Relaxed structures from a DFT study of interstitial B in GaN (P63mc)

They can include metastable forms and reference structures, such as a clean host or a free molecule. Learned potentials proposed many of the starting structures, and made any amorphous part.

A periodic cell (BGa70N70, charge +1), relaxed in r2SCAN:
141
Lattice="9.5516 5.5146 -5.1844 3.1839 11.0292 5.1844 11.1435 -2.7573 5.1844" pbc="T T T"
B 9.55 7.346 -3.762
N 7.952 4.601 -3.238
N 11.141 4.609 -3.235
Ga 6.352 3.653 -2.598
Ga 9.549 3.685 -2.585
N 9.548 7.354 -2.484
Ga 7.76 6.32 -2.422
Ga 11.337 6.326 -2.42
N 1.655 0.885 -0.779
N 12.735 3.679 -0.655
N 6.362 3.671 -0.642
N 9.547 3.689 -0.637
N 15.917 3.678 -0.646
N 14.339 6.438 -0.64
N 12.733 9.189 -0.627
N 11.154 11.956 -0.64
N 7.909 6.404 -0.525
N 11.197 6.406 -0.523
N 9.554 9.251 -0.522
Ga 3.174 1.831 -0.025
Ga 6.363 1.836 0
Ga 9.541 1.841 -0.026
Ga 12.751 1.842 -0.034
Ga 4.768 4.591 -0.001
Ga 11.15 4.557 0.048
Ga 14.327 4.596 -0.01
Ga 17.518 4.584 -0.028
Ga 9.552 7.354 -0.003
Ga 15.934 7.352 0.001
Ga 7.931 10.135 0.048
Ga 14.331 10.112 0.007
Ga 12.742 12.881 0.001
Ga 7.947 4.559 0.053
Ga 6.329 7.36 0.053
Ga 12.775 7.366 0.053
Ga 11.175 10.138 0.053
N 4.77 -0.914 1.95
N 15.921 1.84 1.948
N 9.529 1.854 1.917
N 12.761 1.856 1.911
N 14.319 4.6 1.942
N 17.511 4.587 1.946
N 19.112 7.346 1.949
N 17.507 10.113 1.946
N 9.551 12.86 1.942
N 15.919 12.864 1.946
N 3.18 1.835 1.951
N 6.372 1.845 1.952
N 1.586 4.595 1.951
N 4.766 4.591 1.954
N 7.953 4.587 1.987
N 11.137 4.579 1.982
N 15.934 7.347 1.953
N 6.356 7.353 1.987
N 9.551 7.353 1.954
N 12.747 7.358 1.985
N 7.942 10.114 1.982
N 11.154 10.119 1.985
N 14.328 10.111 1.958
N 12.737 12.884 1.954
Ga 11.146 0.973 2.474
Ga 4.802 0.921 2.59
Ga 7.962 0.917 2.578
Ga 14.326 0.919 2.576
Ga 3.183 3.677 2.607
Ga 6.359 3.675 2.606
Ga 9.543 3.67 2.613
Ga 12.738 3.676 2.597
Ga 15.89 3.676 2.586
Ga 4.77 6.428 2.606
Ga 7.962 6.436 2.595
Ga 11.14 6.431 2.588
Ga 14.338 6.431 2.592
Ga 17.516 6.429 2.599
Ga 6.358 9.189 2.613
Ga 9.547 9.191 2.588
Ga 12.742 9.196 2.607
Ga 15.921 9.191 2.585
Ga 19.092 9.208 2.578
Ga 7.96 11.952 2.597
Ga 11.146 11.96 2.592
Ga 14.328 11.951 2.585
Ga 17.516 11.952 2.574
Ga 15.928 14.689 2.578
Ga 20.697 6.657 2.764
N 9.489 -1.875 4.404
N 11.146 0.987 4.409
N 7.972 0.911 4.54
N 14.319 0.913 4.538
N 12.738 3.673 4.548
N 15.912 3.673 4.542
N 7.961 6.434 4.547
N 11.138 6.426 4.536
N 14.331 6.422 4.533
N 17.521 6.423 4.547
N 3.184 9.205 4.54
N 9.542 9.189 4.536
N 15.924 9.189 4.538
N 19.107 9.189 4.529
N 20.695 11.945 4.539
N 7.959 11.951 4.548
N 11.136 11.957 4.534
N 14.328 11.952 4.538
N 17.521 11.953 4.521
N 6.365 3.674 4.553
N 9.548 3.669 4.56
N 4.773 6.432 4.554
N 6.361 9.191 4.56
N 12.733 9.189 4.553
Ga 11.143 -0.922 4.679
Ga 9.566 1.828 5.164
Ga 12.724 1.833 5.16
Ga 7.958 4.598 5.18
Ga 11.143 4.594 5.18
Ga 14.323 4.593 5.185
Ga 12.733 7.336 5.152
Ga 15.917 7.342 5.157
Ga 6.369 7.35 5.18
Ga 9.554 7.354 5.176
Ga 4.775 10.128 5.163
Ga 7.958 10.11 5.18
Ga 11.128 10.116 5.152
Ga 14.327 10.11 5.16
Ga 17.523 10.122 5.15
Ga 20.696 10.109 5.175
Ga 19.105 12.869 5.175
Ga 22.281 12.879 5.157
N 11.144 4.589 7.135
N 14.334 4.597 7.136
N 12.731 7.322 7.096
N 15.921 7.326 7.1
N 9.554 7.355 7.128
N 11.114 10.123 7.096
N 14.329 10.111 7.124
N 17.539 10.124 7.095
Ga 12.687 9.164 7.654
Ga 15.967 9.166 7.657
Ga 12.749 3.699 7.775
Ga 11.139 6.43 7.768
Ga 14.326 6.438 7.763
Ga 9.545 9.191 7.768

A periodic cell (BGa70N70, charge -1), relaxed in r2SCAN:
141
Lattice="9.5516 5.5146 -5.1844 3.1839 11.0292 5.1844 11.1435 -2.7573 5.1844" pbc="T T T"
N 7.897 4.503 -3.267
N 11.195 4.516 -3.263
B 9.552 7.637 -3.325
Ga 6.322 3.615 -2.6
Ga 9.549 3.712 -2.596
Ga 7.747 6.225 -2.435
Ga 11.35 6.237 -2.436
N 9.545 6.751 -2.254
N 1.624 0.9 -0.725
N 12.761 3.654 -0.658
N 6.336 3.646 -0.647
N 9.549 3.696 -0.641
N 15.929 3.685 -0.65
N 14.38 6.443 -0.648
N 12.742 9.197 -0.641
N 9.556 9.266 -0.637
N 11.154 11.978 -0.641
N 7.766 6.358 -0.5
N 11.333 6.364 -0.501
Ga 9.547 7.305 -0.273
Ga 3.158 1.834 -0.011
Ga 6.351 1.823 -0.009
Ga 9.545 1.847 -0.028
Ga 12.751 1.833 -0.019
Ga 7.925 4.548 0.046
Ga 4.759 4.598 -0.001
Ga 11.171 4.553 0.04
Ga 14.335 4.605 -0.018
Ga 17.538 4.592 -0.015
Ga 12.816 7.375 0.05
Ga 15.958 7.356 -0.001
Ga 7.959 10.117 -0.01
Ga 11.147 10.125 -0.005
Ga 14.327 10.119 -0.002
Ga 12.738 12.892 0.005
Ga 6.284 7.369 0.052
N 9.549 7.347 1.833
N 4.785 -0.911 1.938
N 6.375 1.846 1.943
N 9.545 1.845 1.92
N 12.747 1.848 1.925
N 15.91 1.843 1.946
N 14.32 4.606 1.935
N 17.519 4.586 1.95
N 19.036 7.488 1.928
N 7.944 10.109 1.942
N 11.151 10.117 1.947
N 14.33 10.119 1.947
N 17.489 10.158 1.928
N 9.529 12.831 1.935
N 15.928 12.85 1.922
N 3.175 1.836 1.954
N 4.772 4.599 1.953
N 7.955 4.575 1.982
N 11.142 4.576 1.975
N 6.337 7.369 1.988
N 12.763 7.373 1.986
N 15.934 7.353 1.95
N 12.734 12.883 1.954
Ga 7.972 6.449 2.528
Ga 11.126 6.45 2.525
Ga 9.548 9.164 2.522
Ga 4.8 0.931 2.585
Ga 7.968 0.924 2.578
Ga 11.146 0.941 2.55
Ga 14.319 0.922 2.588
Ga 3.159 3.695 2.59
Ga 6.357 3.68 2.6
Ga 9.55 3.669 2.597
Ga 12.737 3.678 2.591
Ga 15.893 3.686 2.588
Ga 4.758 6.441 2.6
Ga 14.343 6.44 2.591
Ga 17.544 6.444 2.588
Ga 20.703 6.693 2.58
Ga 6.356 9.205 2.587
Ga 12.739 9.208 2.59
Ga 15.926 9.201 2.572
Ga 19.079 9.274 2.579
Ga 7.942 11.933 2.586
Ga 11.142 11.953 2.573
Ga 14.327 11.96 2.574
Ga 17.517 11.97 2.572
Ga 15.958 14.658 2.573
N 9.519 -1.859 4.452
N 7.986 0.918 4.533
N 14.315 0.917 4.541
N 11.149 0.959 4.468
N 6.368 3.68 4.549
N 9.548 3.691 4.537
N 12.725 3.697 4.533
N 15.866 3.678 4.539
N 4.768 6.44 4.548
N 7.964 6.445 4.501
N 14.331 6.443 4.534
N 17.508 6.432 4.538
N 11.136 6.45 4.499
N 3.186 9.212 4.535
N 6.369 9.191 4.532
N 9.547 9.193 4.496
N 12.735 9.206 4.536
N 15.924 9.203 4.524
N 19.097 9.206 4.528
N 7.945 11.943 4.54
N 20.686 11.95 4.521
N 11.136 11.958 4.523
N 14.331 11.961 4.526
N 17.524 11.955 4.522
Ga 11.142 -0.941 5.084
Ga 9.548 7.363 5.148
Ga 12.729 7.358 5.144
Ga 11.13 10.117 5.144
Ga 9.574 1.851 5.174
Ga 12.722 1.855 5.173
Ga 7.96 4.616 5.161
Ga 11.135 4.62 5.159
Ga 14.301 4.613 5.185
Ga 6.374 7.353 5.152
Ga 15.921 7.363 5.159
Ga 4.784 10.127 5.165
Ga 7.96 10.104 5.161
Ga 14.328 10.122 5.158
Ga 17.518 10.122 5.163
Ga 20.69 10.113 5.168
Ga 19.107 12.876 5.173
Ga 22.275 12.879 5.158
N 12.813 1.988 7.114
N 11.141 4.641 7.117
N 14.349 4.657 7.132
N 9.551 7.379 7.108
N 12.736 7.364 7.095
N 15.924 7.372 7.103
N 11.134 10.129 7.094
N 14.329 10.125 7.102
N 17.521 10.127 7.108
Ga 12.724 9.202 7.713
Ga 15.93 9.204 7.723
Ga 12.758 3.772 7.777
Ga 11.142 6.469 7.755
Ga 14.335 6.48 7.764
Ga 9.563 9.209 7.763

A periodic cell (BGa70N70, atomic moments summing to 0.8 μB), relaxed in r2SCAN:
141
Lattice="9.5516 5.5146 -5.1844 3.1839 11.0292 5.1844 11.1435 -2.7573 5.1844" pbc="T T T"
B 9.553 7.636 -3.473
N 7.914 4.514 -3.252
N 11.181 4.523 -3.249
Ga 6.328 3.615 -2.598
Ga 9.549 3.681 -2.596
Ga 7.741 6.231 -2.432
Ga 11.36 6.24 -2.432
N 9.548 6.832 -2.419
N 1.618 0.906 -0.718
N 12.753 3.663 -0.656
N 6.345 3.652 -0.644
N 9.549 3.69 -0.644
N 15.929 3.681 -0.646
N 14.359 6.437 -0.645
N 9.554 9.232 -0.642
N 12.737 9.189 -0.639
N 11.151 11.963 -0.644
N 7.835 6.376 -0.511
N 11.27 6.379 -0.511
Ga 9.552 7.313 -0.159
Ga 3.165 1.833 -0.011
Ga 6.354 1.823 -0.008
Ga 9.541 1.843 -0.033
Ga 12.753 1.835 -0.026
Ga 7.935 4.547 0.048
Ga 11.162 4.548 0.043
Ga 4.763 4.592 0
Ga 14.334 4.599 -0.014
Ga 17.53 4.591 -0.012
Ga 15.944 7.353 0
Ga 7.955 10.114 0
Ga 11.15 10.119 0.004
Ga 14.325 10.113 0.001
Ga 12.738 12.881 0.002
Ga 6.309 7.364 0.051
Ga 12.796 7.368 0.052
N 4.781 -0.918 1.944
N 6.371 1.841 1.945
N 9.533 1.85 1.912
N 15.915 1.838 1.948
N 12.757 1.853 1.917
N 14.323 4.603 1.938
N 1.65 4.698 1.929
N 9.55 7.348 1.873
N 19.053 7.444 1.929
N 7.949 10.105 1.947
N 11.146 10.109 1.949
N 14.327 10.11 1.95
N 17.493 10.139 1.933
N 9.534 12.834 1.936
N 15.926 12.846 1.931
N 3.175 1.829 1.955
N 4.769 4.592 1.953
N 7.951 4.579 1.981
N 11.141 4.576 1.976
N 17.519 4.58 1.954
N 15.933 7.347 1.95
N 6.345 7.361 1.986
N 12.756 7.363 1.986
N 12.734 12.868 1.951
Ga 11.145 0.963 2.506
Ga 11.132 6.441 2.55
Ga 9.548 9.169 2.549
Ga 4.802 0.922 2.588
Ga 7.964 0.92 2.577
Ga 14.322 0.919 2.584
Ga 3.17 3.683 2.596
Ga 6.357 3.676 2.601
Ga 9.545 3.67 2.599
Ga 12.74 3.678 2.591
Ga 15.89 3.678 2.589
Ga 4.765 6.432 2.602
Ga 7.968 6.443 2.552
Ga 14.341 6.434 2.594
Ga 17.528 6.433 2.592
Ga 20.701 6.703 2.608
Ga 6.359 9.198 2.593
Ga 12.737 9.201 2.595
Ga 15.923 9.192 2.579
Ga 19.081 9.258 2.579
Ga 7.946 11.934 2.588
Ga 11.139 11.946 2.575
Ga 14.327 11.948 2.579
Ga 17.519 11.959 2.574
Ga 15.954 14.655 2.576
N 11.147 1.002 4.421
N 9.526 -1.853 4.462
N 7.978 0.916 4.536
N 14.316 0.915 4.54
N 6.365 3.676 4.549
N 9.545 3.692 4.541
N 12.734 3.697 4.536
N 15.889 3.673 4.542
N 4.77 6.434 4.549
N 7.961 6.443 4.516
N 11.137 6.445 4.514
N 14.333 6.438 4.537
N 17.513 6.427 4.54
N 3.186 9.205 4.541
N 6.364 9.195 4.541
N 9.546 9.191 4.511
N 12.733 9.2 4.54
N 15.925 9.197 4.53
N 19.103 9.197 4.529
N 7.946 11.943 4.541
N 11.134 11.952 4.524
N 14.331 11.956 4.531
N 17.525 11.951 4.524
N 20.695 11.952 4.529
Ga 11.143 -0.879 4.931
Ga 9.563 1.854 5.161
Ga 12.728 1.858 5.158
Ga 7.954 4.613 5.165
Ga 11.138 4.615 5.163
Ga 14.314 4.608 5.185
Ga 6.371 7.353 5.161
Ga 9.548 7.36 5.159
Ga 12.732 7.352 5.15
Ga 15.922 7.356 5.164
Ga 4.777 10.125 5.172
Ga 7.96 10.103 5.17
Ga 11.13 10.114 5.151
Ga 14.329 10.116 5.16
Ga 17.52 10.118 5.163
Ga 20.693 10.113 5.169
Ga 19.108 12.872 5.175
Ga 22.284 12.877 5.167
N 11.143 4.623 7.122
N 14.347 4.636 7.134
N 9.553 7.368 7.116
N 12.738 7.355 7.103
N 15.924 7.36 7.111
N 11.132 10.123 7.102
N 14.329 10.124 7.111
N 17.523 10.122 7.111
Ga 12.718 9.193 7.708
Ga 15.936 9.194 7.714
Ga 12.758 3.753 7.773
Ga 11.144 6.458 7.76
Ga 14.334 6.465 7.769
Ga 9.56 9.2 7.768

A periodic cell (BGa36N36, charge +1), relaxed in r2SCAN:
73
Lattice="9.5516 0 0 4.7758 8.2719 0 0 0 10.3689" pbc="T T T"
Ga 3.175 1.858 0.003
Ga 4.76 4.611 0.009
Ga 7.951 4.623 0.002
Ga 11.141 4.61 0.007
Ga 6.368 7.362 0.004
Ga 9.535 7.363 0.003
N 6.273 1.907 1.797
N 9.604 1.898 1.802
N 12.722 7.33 1.833
N 3.168 1.855 1.952
N 4.759 4.622 1.956
N 7.946 4.61 1.954
N 11.132 4.619 1.956
N 6.353 7.37 1.955
N 9.538 7.37 1.954
Ga 7.935 0.977 2.072
Ga 1.566 0.943 2.549
Ga 4.77 0.943 2.549
Ga 3.17 3.694 2.57
Ga 6.35 3.688 2.553
Ga 9.543 3.683 2.551
Ga 4.747 6.467 2.558
Ga 7.946 6.45 2.582
Ga 11.144 6.464 2.555
B 7.938 1.075 4.004
N 1.573 0.93 4.516
N 4.778 0.932 4.516
N 3.175 3.69 4.522
N 6.364 3.683 4.524
N 9.537 3.678 4.521
N 7.953 6.447 4.531
N 4.763 6.454 4.526
N 11.143 6.456 4.522
Ga 3.174 1.849 5.145
Ga 11.133 4.611 5.148
Ga 4.767 4.612 5.151
Ga 7.952 4.615 5.17
Ga 6.363 7.361 5.171
Ga 9.543 7.362 5.17
N 7.959 0.871 5.282
Ga 6.167 1.96 5.336
Ga 9.734 1.954 5.336
Ga 12.73 7.151 5.338
N 3.171 1.849 7.094
N 4.761 4.601 7.099
N 7.948 4.607 7.113
N 11.134 4.602 7.097
N 6.354 7.358 7.114
N 9.54 7.358 7.113
N 6.311 1.874 7.235
N 9.584 1.873 7.236
N 12.723 7.292 7.249
Ga 7.948 0.92 7.741
Ga 1.622 0.907 7.784
Ga 4.721 0.908 7.783
Ga 3.17 3.683 7.756
Ga 6.352 3.732 7.784
Ga 9.545 3.732 7.784
Ga 4.799 6.411 7.797
Ga 7.947 6.444 7.764
Ga 11.095 6.412 7.797
N 1.617 0.914 9.71
N 4.734 0.915 9.709
N 7.952 0.942 9.717
N 3.176 3.692 9.712
N 6.357 3.738 9.71
N 9.544 3.736 9.71
N 4.797 6.434 9.724
N 11.107 6.434 9.724
N 7.952 6.45 9.717
Ga 6.31 1.887 10.236
Ga 9.591 1.885 10.24
Ga 12.727 7.329 10.258

A periodic cell (BGa36N36, atomic moments summing to 0.8 μB), relaxed in r2SCAN:
73
Lattice="9.5516 0 0 4.7758 8.2719 0 0 0 10.3689" pbc="T T T"
Ga 3.215 1.877 0.019
Ga 6.371 1.877 0.01
Ga 9.571 1.893 0.021
Ga 4.793 4.648 0.011
Ga 11.157 4.667 0.02
Ga 12.736 7.399 0.011
N 9.05 7.093 1.391
N 7.95 4.583 1.948
N 6.322 7.411 1.948
N 3.201 1.91 1.973
N 6.411 1.925 1.959
N 9.576 1.893 1.966
N 4.79 4.643 1.966
N 11.183 4.632 1.974
N 12.804 7.405 1.961
B 9.868 7.57 2.295
Ga 1.616 0.974 2.589
Ga 7.98 0.97 2.599
Ga 3.201 3.725 2.603
Ga 6.376 3.722 2.597
Ga 9.576 3.732 2.589
Ga 7.782 6.371 2.6
Ga 4.79 6.477 2.598
Ga 4.81 1.186 2.762
Ga 11.365 6.39 2.761
N 1.625 0.99 4.542
N 6.398 3.747 4.546
N 9.593 3.732 4.542
N 4.818 6.487 4.547
N 8.006 6.501 4.526
N 7.989 0.977 4.557
N 3.217 3.736 4.559
N 4.806 1.058 4.701
N 11.244 6.452 4.7
Ga 3.182 1.923 5.241
Ga 6.435 1.93 5.237
Ga 9.581 1.896 5.192
Ga 8.002 4.64 5.161
Ga 11.18 4.613 5.239
Ga 4.806 4.654 5.201
Ga 6.394 7.43 5.163
Ga 9.619 7.432 5.161
Ga 12.813 7.427 5.238
N 9.571 1.889 7.149
N 7.98 4.61 7.093
N 6.356 7.424 7.094
N 9.564 7.399 7.136
N 3.178 1.904 7.172
N 6.411 1.897 7.169
N 4.794 4.645 7.152
N 11.163 4.618 7.171
N 12.776 7.42 7.169
Ga 7.925 6.454 7.647
Ga 4.793 0.998 7.726
Ga 11.187 6.47 7.727
Ga 1.603 0.968 7.799
Ga 7.988 0.976 7.816
Ga 3.205 3.729 7.824
Ga 6.389 3.731 7.797
Ga 9.564 3.723 7.799
Ga 4.8 6.484 7.798
N 7.857 6.416 9.541
N 1.612 0.968 9.749
N 4.789 0.982 9.677
N 6.374 3.713 9.74
N 9.568 3.734 9.749
N 4.776 6.484 9.74
N 11.17 6.478 9.677
N 7.977 0.971 9.762
N 3.199 3.727 9.764
Ga 9.483 7.355 9.981
Ga 7.965 4.655 10.357
Ga 6.387 7.391 10.357

A periodic cell (BGa36N36, net moment 1 μB), relaxed in HSE06:
73
Lattice="9.5516 0 0 4.7758 8.2719 0 0 0 10.3689" pbc="T T T"
B 9.559 2.102 1.679
N 3.17 1.837 1.921
N 6.385 1.837 1.92
N 4.778 4.589 1.934
N 7.921 4.65 1.896
N 11.184 4.653 1.894
N 6.393 7.314 1.901
N 12.717 7.315 1.9
N 9.554 7.369 1.927
Ga 4.778 0.939 2.554
Ga 3.179 3.685 2.562
Ga 6.375 3.683 2.564
Ga 9.554 3.917 2.594
Ga 4.779 6.444 2.557
Ga 7.967 6.438 2.559
Ga 11.143 6.44 2.558
Ga 1.805 0.745 2.727
Ga 7.753 0.745 2.727
N 9.554 1.342 2.762
N 4.782 0.925 4.504
N 3.195 3.68 4.511
N 6.37 3.679 4.513
N 9.559 3.713 4.521
N 4.782 6.445 4.512
N 7.974 6.426 4.507
N 11.142 6.427 4.507
N 1.718 0.868 4.646
N 7.848 0.87 4.646
Ga 9.558 1.799 4.991
Ga 3.239 1.86 5.205
Ga 6.325 1.859 5.205
Ga 4.782 4.607 5.154
Ga 7.958 4.597 5.155
Ga 11.159 4.598 5.155
Ga 6.389 7.308 5.201
Ga 12.727 7.309 5.201
Ga 9.558 7.359 5.151
N 9.553 1.836 7.026
N 3.212 1.858 7.134
N 6.342 1.856 7.134
N 4.778 4.6 7.11
N 7.942 4.606 7.09
N 11.165 4.606 7.09
N 6.369 7.322 7.127
N 12.738 7.323 7.128
N 9.553 7.363 7.104
Ga 9.553 3.686 7.645
Ga 1.599 0.917 7.659
Ga 7.956 0.918 7.662
Ga 4.777 0.919 7.778
Ga 3.19 3.688 7.758
Ga 6.365 3.687 7.757
Ga 4.777 6.426 7.769
Ga 7.971 6.433 7.751
Ga 11.136 6.433 7.751
N 1.627 0.912 9.606
N 7.942 0.914 9.61
N 9.558 3.751 9.569
N 4.782 0.931 9.725
N 3.19 3.688 9.71
N 6.374 3.687 9.71
N 4.783 6.44 9.718
N 7.971 6.451 9.694
N 11.146 6.452 9.694
Ga 9.562 1.874 10.07
Ga 3.17 1.842 10.32
Ga 6.394 1.841 10.319
Ga 7.977 4.608 10.306
Ga 11.138 4.61 10.306
Ga 6.378 7.375 10.314
Ga 9.558 7.362 10.338
Ga 12.739 7.375 10.314
Ga 4.782 4.603 10.354

A periodic cell (BGa36N36, charge +2, net moment 1 μB), relaxed in HSE06:
73
Lattice="9.5516 0 0 4.7758 8.2719 0 0 0 10.3689" pbc="T T T"
B 4.793 8.271 1.72
N 13.041 7.522 1.848
N 9.565 1.5 1.875
N 3.229 1.862 1.943
N 6.335 1.858 1.939
N 4.78 4.55 1.938
N 6.093 7.52 1.885
N 7.952 4.589 1.959
N 11.145 4.587 1.963
N 9.547 7.353 1.963
Ga 4.78 0.918 2.614
Ga 3.188 3.676 2.615
Ga 6.363 3.67 2.614
Ga 9.552 3.728 2.635
Ga 8.003 6.407 2.631
Ga 11.105 6.408 2.642
Ga 1.768 1.02 2.731
Ga 7.796 1.004 2.717
Ga 4.769 6.239 2.721
N 7.956 6.434 4.549
N 1.61 0.929 4.605
N 4.778 0.917 4.555
N 7.948 0.925 4.595
N 3.185 3.676 4.556
N 6.369 3.675 4.554
N 9.551 3.673 4.553
N 4.775 6.416 4.597
N 11.138 6.428 4.566
Ga 9.552 1.848 5.216
Ga 3.215 1.854 5.237
Ga 6.344 1.851 5.232
Ga 4.777 4.564 5.234
Ga 7.953 4.591 5.214
Ga 11.151 4.588 5.219
Ga 6.377 7.347 5.214
Ga 12.723 7.344 5.213
Ga 9.55 7.36 5.218
N 9.551 1.84 7.147
N 6.372 7.346 7.146
N 12.729 7.345 7.146
N 3.198 1.842 7.159
N 6.352 1.842 7.155
N 4.775 4.574 7.155
N 7.957 4.592 7.156
N 11.144 4.589 7.16
N 9.548 7.349 7.16
Ga 1.604 0.922 7.744
Ga 7.946 0.922 7.741
Ga 4.776 6.414 7.741
Ga 4.776 0.912 7.798
Ga 3.181 3.674 7.798
Ga 6.369 3.673 7.794
Ga 9.55 3.679 7.782
Ga 7.964 6.426 7.783
Ga 11.136 6.426 7.781
N 1.615 0.93 9.691
N 4.781 0.917 9.747
N 7.948 0.933 9.684
N 3.186 3.678 9.747
N 6.375 3.677 9.743
N 4.785 6.412 9.684
N 9.556 3.679 9.754
N 7.965 6.434 9.755
N 11.149 6.435 9.752
Ga 9.557 1.827 10.243
Ga 6.362 7.359 10.245
Ga 12.755 7.361 10.234
Ga 3.194 1.842 10.348
Ga 6.369 1.841 10.344
Ga 4.781 4.591 10.344
Ga 7.957 4.592 10.364
Ga 11.154 4.595 10.367
Ga 9.558 7.36 10.367

A periodic cell (BGa36N36, net moment 1 μB), relaxed in DD-RSH-CAM:
73
Lattice="9.5516 0 0 4.7758 8.2719 0 0 0 10.3689" pbc="T T T"
B 9.559 2.099 1.677
N 3.169 1.837 1.921
N 6.385 1.836 1.92
N 4.778 4.59 1.935
N 7.921 4.65 1.898
N 11.182 4.652 1.896
N 6.394 7.316 1.902
N 12.716 7.316 1.901
N 9.554 7.368 1.928
Ga 4.778 0.94 2.553
Ga 3.179 3.685 2.562
Ga 6.375 3.683 2.564
Ga 9.554 3.921 2.6
Ga 4.779 6.445 2.557
Ga 7.966 6.438 2.558
Ga 11.143 6.44 2.557
Ga 1.804 0.746 2.728
Ga 7.753 0.746 2.728
N 9.554 1.345 2.763
N 4.782 0.925 4.505
N 3.195 3.68 4.512
N 6.37 3.678 4.514
N 9.559 3.713 4.527
N 4.782 6.445 4.513
N 7.974 6.426 4.508
N 11.143 6.428 4.508
N 1.717 0.867 4.647
N 7.849 0.87 4.647
Ga 9.558 1.798 4.99
Ga 3.238 1.859 5.204
Ga 6.326 1.859 5.204
Ga 4.782 4.606 5.154
Ga 7.957 4.597 5.157
Ga 11.16 4.599 5.157
Ga 6.389 7.308 5.201
Ga 12.727 7.309 5.201
Ga 9.558 7.36 5.151
N 9.553 1.835 7.026
N 3.213 1.858 7.133
N 6.341 1.856 7.134
N 4.778 4.599 7.111
N 7.941 4.606 7.091
N 11.165 4.606 7.092
N 6.369 7.321 7.127
N 12.738 7.322 7.128
N 9.553 7.362 7.105
Ga 9.553 3.686 7.644
Ga 1.601 0.916 7.656
Ga 7.955 0.917 7.658
Ga 4.777 0.919 7.778
Ga 3.19 3.688 7.757
Ga 6.365 3.686 7.757
Ga 4.777 6.426 7.768
Ga 7.971 6.433 7.751
Ga 11.136 6.433 7.751
N 1.63 0.911 9.603
N 7.939 0.913 9.607
N 9.559 3.753 9.569
N 4.782 0.931 9.726
N 3.19 3.688 9.711
N 6.375 3.688 9.711
N 4.783 6.44 9.718
N 7.971 6.451 9.695
N 11.146 6.452 9.695
Ga 9.562 1.873 10.054
Ga 3.171 1.842 10.319
Ga 6.394 1.841 10.318
Ga 7.977 4.609 10.306
Ga 11.139 4.61 10.306
Ga 6.378 7.375 10.314
Ga 9.558 7.362 10.338
Ga 12.738 7.375 10.314
Ga 4.782 4.603 10.354

A periodic cell (BGa36N36, charge +2, net moment 1 μB), relaxed in DD-RSH-CAM:
73
Lattice="9.5516 0 0 4.7758 8.2719 0 0 0 10.3689" pbc="T T T"
B 4.792 8.271 1.721
N 9.564 1.498 1.876
N 3.228 1.861 1.944
N 6.336 1.858 1.94
N 4.78 4.55 1.939
N 6.091 7.521 1.886
N 13.042 7.523 1.851
N 7.952 4.588 1.959
N 11.146 4.586 1.963
N 9.548 7.354 1.962
Ga 4.78 0.92 2.613
Ga 3.19 3.675 2.614
Ga 6.362 3.67 2.614
Ga 9.552 3.729 2.634
Ga 8.004 6.406 2.63
Ga 11.103 6.407 2.641
Ga 1.766 1.019 2.732
Ga 7.797 1.004 2.718
Ga 4.769 6.24 2.722
N 7.956 6.435 4.548
N 1.61 0.929 4.607
N 4.778 0.917 4.555
N 7.948 0.926 4.597
N 3.185 3.676 4.556
N 6.37 3.675 4.554
N 9.552 3.672 4.552
N 4.776 6.415 4.599
N 11.14 6.429 4.564
Ga 9.553 1.848 5.216
Ga 3.216 1.854 5.238
Ga 6.344 1.851 5.232
Ga 4.777 4.563 5.234
Ga 7.953 4.591 5.213
Ga 11.151 4.588 5.218
Ga 6.376 7.347 5.215
Ga 12.724 7.345 5.214
Ga 9.55 7.36 5.217
N 9.551 1.84 7.149
N 6.372 7.345 7.147
N 12.729 7.345 7.147
N 3.198 1.842 7.16
N 6.352 1.842 7.155
N 4.774 4.573 7.156
N 7.957 4.592 7.156
N 11.143 4.589 7.16
N 9.548 7.349 7.16
Ga 1.605 0.922 7.743
Ga 7.946 0.923 7.74
Ga 4.776 6.414 7.74
Ga 4.776 0.912 7.797
Ga 3.181 3.674 7.798
Ga 6.369 3.673 7.794
Ga 9.55 3.68 7.781
Ga 7.964 6.426 7.782
Ga 11.136 6.426 7.78
N 1.615 0.93 9.69
N 4.781 0.918 9.747
N 7.948 0.933 9.684
N 3.186 3.678 9.747
N 6.375 3.677 9.744
N 4.784 6.411 9.683
N 9.556 3.679 9.755
N 7.965 6.434 9.755
N 11.15 6.436 9.753
Ga 9.557 1.825 10.241
Ga 6.361 7.36 10.242
Ga 12.756 7.362 10.233
Ga 3.194 1.841 10.347
Ga 6.369 1.841 10.344
Ga 4.781 4.591 10.343
Ga 7.957 4.592 10.362
Ga 11.155 4.594 10.366
Ga 9.558 7.36 10.365
